Relaxed structures: CdZn2O3

In CdZn2O3, every O atom was replaced by S or Se. Each began in the structure of CdZn2O3, and the atoms and the lattice relaxed within its symmetry.

CdZn2O3 (I-4m2), relaxed in PBEsol (VASP):
{"group": "I-4m2", "cell": {"a": 3.317, "c": 14.372}, "sites": [["Cd", "2a", 0, 0, 0], ["O", "2d", 0, 0.5, 0.75], ["O", "4f", 0, 0.5, 0.0992], ["Zn", "4e", 0, 0, 0.3255]]}

CdZn2O3 (I-4m2), relaxed in PBE (ABINIT):
{"group": "I-4m2", "cell": {"a": 3.364, "c": 14.516}, "sites": [["Cd", "2a", 0, 0, 0], ["O", "2d", 0, 0.5, 0.75], ["O", "4f", 0, 0.5, 0.0987], ["Zn", "4e", 0, 0, 0.3257]]}

CdZn2O3 (I-4m2), relaxed in PBE+D4 (CP2K):
{"group": "I-4m2", "cell": {"a": 3.343, "c": 14.462}, "sites": [["Cd", "2a", 0, 0, 0], ["O", "2d", 0, 0.5, 0.75], ["O", "4f", 0, 0.5, 0.0991], ["Zn", "4e", 0, 0, 0.3255]]}

CdZn2Se3 (I-4m2), relaxed in PBEsol (VASP):
{"group": "I-4m2", "cell": {"a": 4.079, "c": 17.508}, "sites": [["Cd", "2a", 0, 0, 0], ["Se", "2d", 0, 0.5, 0.75], ["Se", "4f", 0, 0.5, 0.0938], ["Zn", "4e", 0, 0, 0.3284]]}

CdZn2Se3 (I-4m2), relaxed in PBE (ABINIT):
{"group": "I-4m2", "cell": {"a": 4.15, "c": 17.794}, "sites": [["Cd", "2a", 0, 0, 0], ["Se", "2d", 0, 0.5, 0.75], ["Se", "4f", 0, 0.5, 0.0935], ["Zn", "4e", 0, 0, 0.3285]]}

CdZn2Se3 (I-4m2), relaxed in PBE+D4 (CP2K):
{"group": "I-4m2", "cell": {"a": 4.099, "c": 17.616}, "sites": [["Cd", "2a", 0, 0, 0], ["Se", "2d", 0, 0.5, 0.75], ["Se", "4f", 0, 0.5, 0.0938], ["Zn", "4e", 0, 0, 0.3285]]}
